Relaxed structures: HfZrTiN3

In HfZrTiN3, one Ti atom in 4 was replaced by V, Mn or W. All runs used one cell of 24 atoms, in which the atoms and the lattice relaxed.

V substituting for Ti in HfZrTiN3 (P3m1), 1 in 4, relaxed in PBE (VASP):
{"group": "P3m1", "cell": {"a": 6.336, "c": 7.666}, "sites": [["Hf", "1c", "2/3", "1/3", 0.9928], ["Hf", "3d", 0.1658, 0.3316, 0.9893], ["N", "1a", 0, 0, 0.1594], ["N", "1b", "1/3", "2/3", 0.826], ["N", "1c", "2/3", "1/3", 0.5158], ["N", "3d", 0.0001, 0.5, 0.1598], ["N", "3d", 0.1675, 0.335, 0.5163], ["N", "3d", 0.335, 0.1675, 0.8256], ["Ti", "3d", 0.5001, 0.0002, 0.6647], ["V", "1a", 0, 0, 0.6641], ["Zr", "1b", "1/3", "2/3", 0.3408], ["Zr", "3d", 0.3314, 0.1657, 0.3448]]}

Mn substituting for Ti in HfZrTiN3 (P3m1), 1 in 4, relaxed in PBE (VASP) (doubtful):
{"group": "P3m1", "cell": {"a": 6.331, "c": 7.661}, "sites": [["Hf", "1c", "2/3", "1/3", 0.9927], ["Hf", "3d", 0.1656, 0.3311, 0.9874], ["Mn", "1a", 0, 0, 0.6944], ["N", "1a", 0, 0, 0.158], ["N", "1b", "1/3", "2/3", 0.8255], ["N", "1c", "2/3", "1/3", 0.516], ["N", "3d", 0.1644, 0.3287, 0.5187], ["N", "3d", 0.3373, 0.1686, 0.8253], ["N", "3d", 0.501, 0.002, 0.1572], ["Ti", "3d", 0.0084, 0.5042, 0.6584], ["Zr", "1b", "1/3", "2/3", 0.3349], ["Zr", "3d", 0.3316, 0.1658, 0.3458]]}

W substituting for Ti in HfZrTiN3 (P3m1), 1 in 4, relaxed in PBE (VASP):
{"group": "P3m1", "cell": {"a": 6.35, "c": 7.69}, "sites": [["Hf", "1c", "2/3", "1/3", 0.9932], ["Hf", "3d", 0.1661, 0.3322, 0.9905], ["N", "1a", 0, 0, 0.1593], ["N", "1b", "1/3", "2/3", 0.8264], ["N", "1c", "2/3", "1/3", 0.5154], ["N", "3d", 0.0001, 0.5001, 0.1599], ["N", "3d", 0.1696, 0.3391, 0.5153], ["N", "3d", 0.3388, 0.1694, 0.8261], ["Ti", "3d", 0.5007, 0.0014, 0.6647], ["W", "1a", 0, 0, 0.6671], ["Zr", "1b", "1/3", "2/3", 0.3394], ["Zr", "3d", 0.3323, 0.1661, 0.3433]]}
